Relaxed structures: Sb2STe2

Biaxial strain was applied to a sheet of Sb2STe2 in its plane. Positive strain is tensile. Only the atoms relaxed in the strained cells.

A sheet of Sb2STe2, relaxed in PBEsol (VASP):
5
Lattice="4.1146 0 0 -2.0573 3.5634 0 0 0 20.1439" pbc="T T F"
Te 2.057 1.188 6.513
Sb 0 2.376 8.288
Te 0 0 10.324
Sb 2.057 1.188 12.357
S 0 2.376 13.61

A sheet of Sb2STe2, +0.75% biaxial strain in its plane, relaxed in PBEsol (VASP):
5
Lattice="4.1455 0 0 -2.0728 3.5901 0 0 0 20.1439" pbc="T T F"
Te 2.073 1.197 6.54
Sb 0 2.393 8.302
Te 0 0 10.324
Sb 2.073 1.197 12.346
S 0 2.393 13.579

A sheet of Sb2STe2, +1.5% biaxial strain in its plane, relaxed in PBEsol (VASP):
5
Lattice="4.1764 0 0 -2.0882 3.6169 0 0 0 20.1439" pbc="T T F"
Te 2.088 1.206 6.567
Sb 0 2.411 8.317
Te 0 0 10.324
Sb 2.088 1.206 12.336
S 0 2.411 13.549

A sheet of Sb2STe2, +2.25% biaxial strain in its plane, relaxed in PBEsol (VASP):
5
Lattice="4.2073 0 0 -2.1036 3.6436 0 0 0 20.1439" pbc="T T F"
Te 2.104 1.215 6.595
Sb 0 2.429 8.331
Te 0 0 10.325
Sb 2.104 1.215 12.325
S 0 2.429 13.517
